Relaxed structures: MgY2Al

One point defect at a time was put into MgY2Al: Al vacancy; Y-on-Al antisite. The perfect cell has 32 atoms. Its lattice was held, and the atoms relaxed.

MgY2Al (P4/mmm), relaxed in r2SCAN:
{"group": "P4/mmm", "cell": {"a": 5.196, "c": 3.73}, "sites": [["Al", "1c", 0.5, 0.5, 0], ["Mg", "1a", 0, 0, 0], ["Y", "2e", 0, 0.5, 0.5]]}

MgY2Al (P4/mmm), relaxed in PBEsol:
{"group": "P4/mmm", "cell": {"a": 5.135, "c": 3.687}, "sites": [["Al", "1c", 0.5, 0.5, 0], ["Mg", "1a", 0, 0, 0], ["Y", "2e", 0, 0.5, 0.5]]}

MgY2Al (P4/mmm), relaxed in r2SCAN+D3(BJ)+SOC:
{"group": "P4/mmm", "cell": {"a": 5.161, "c": 3.711}, "sites": [["Al", "1c", 0.5, 0.5, 0], ["Mg", "1a", 0, 0, 0], ["Y", "2e", 0, 0.5, 0.5]]}

A neutral Al vacancy in MgY2Al (P4/mmm), 32-atom cell, relaxed in r2SCAN:
{"group": "I4/mmm", "cell": {"a": 10.393, "c": 14.92}, "sites": [["Al", "2a", 0, 0, 0], ["Al", "4c", 0, 0.5, 0], ["Al", "4d", 0, 0.5, 0.25], ["Al", "4e", 0, 0, 0.2488], ["Mg", "8f", 0.25, 0.25, 0.25], ["Mg", "8h", 0.2463, 0.2463, 0], ["Y", "16n", 0, 0.2493, 0.3754], ["Y", "16n", 0, 0.2516, 0.1255]]}

A neutral Al vacancy in MgY2Al (P4/mmm), 32-atom cell, relaxed in PBEsol:
{"group": "I4/mmm", "cell": {"a": 10.271, "c": 14.747}, "sites": [["Al", "2a", 0, 0, 0], ["Al", "4c", 0, 0.5, 0], ["Al", "4d", 0, 0.5, 0.25], ["Al", "4e", 0, 0, 0.2476], ["Mg", "8f", 0.25, 0.25, 0.25], ["Mg", "8h", 0.2461, 0.2461, 0], ["Y", "16n", 0, 0.2493, 0.3754], ["Y", "16n", 0, 0.252, 0.1255]]}

A neutral Al vacancy in MgY2Al (P4/mmm), 32-atom cell, relaxed in r2SCAN+D3(BJ)+SOC:
{"group": "I4/mmm", "cell": {"a": 10.322, "c": 14.843}, "sites": [["Al", "2a", 0, 0, 0], ["Al", "4c", 0, 0.5, 0], ["Al", "4d", 0, 0.5, 0.25], ["Al", "4e", 0, 0, 0.2486], ["Mg", "8f", 0.25, 0.25, 0.25], ["Mg", "8h", 0.2458, 0.2458, 0], ["Y", "16n", 0, 0.2484, 0.3759], ["Y", "16n", 0, 0.2521, 0.1257]]}

A neutral Y-on-Al antisite in MgY2Al (P4/mmm), 32-atom cell, relaxed in r2SCAN:
{"group": "I4/mmm", "cell": {"a": 10.393, "c": 14.92}, "sites": [["Al", "2a", 0, 0, 0], ["Al", "4c", 0, 0.5, 0], ["Al", "4d", 0, 0.5, 0.25], ["Al", "4e", 0, 0, 0.2628], ["Mg", "8f", 0.25, 0.25, 0.25], ["Mg", "8h", 0.2439, 0.2439, 0.5], ["Y", "2b", 0, 0, 0.5], ["Y", "16n", 0, 0.245, 0.1236], ["Y", "16n", 0, 0.262, 0.37]]}

A neutral Y-on-Al antisite in MgY2Al (P4/mmm), 32-atom cell, relaxed in PBEsol:
{"group": "I4/mmm", "cell": {"a": 10.271, "c": 14.747}, "sites": [["Al", "2a", 0, 0, 0], ["Al", "4c", 0, 0.5, 0], ["Al", "4d", 0, 0.5, 0.25], ["Al", "4e", 0, 0, 0.2603], ["Mg", "8f", 0.25, 0.25, 0.25], ["Mg", "8h", 0.2452, 0.2452, 0.5], ["Y", "2b", 0, 0, 0.5], ["Y", "16n", 0, 0.2459, 0.1237], ["Y", "16n", 0, 0.2606, 0.3704]]}

A neutral Y-on-Al antisite in MgY2Al (P4/mmm), 32-atom cell, relaxed in r2SCAN+D3(BJ)+SOC:
{"group": "I4/mmm", "cell": {"a": 10.322, "c": 14.843}, "sites": [["Al", "2a", 0, 0, 0], ["Al", "4c", 0, 0.5, 0], ["Al", "4d", 0, 0.5, 0.25], ["Al", "4e", 0, 0, 0.2622], ["Mg", "8f", 0.25, 0.25, 0.25], ["Mg", "8h", 0.2441, 0.2441, 0.5], ["Y", "2b", 0, 0, 0.5], ["Y", "16n", 0, 0.245, 0.1237], ["Y", "16n", 0, 0.2619, 0.3698]]}
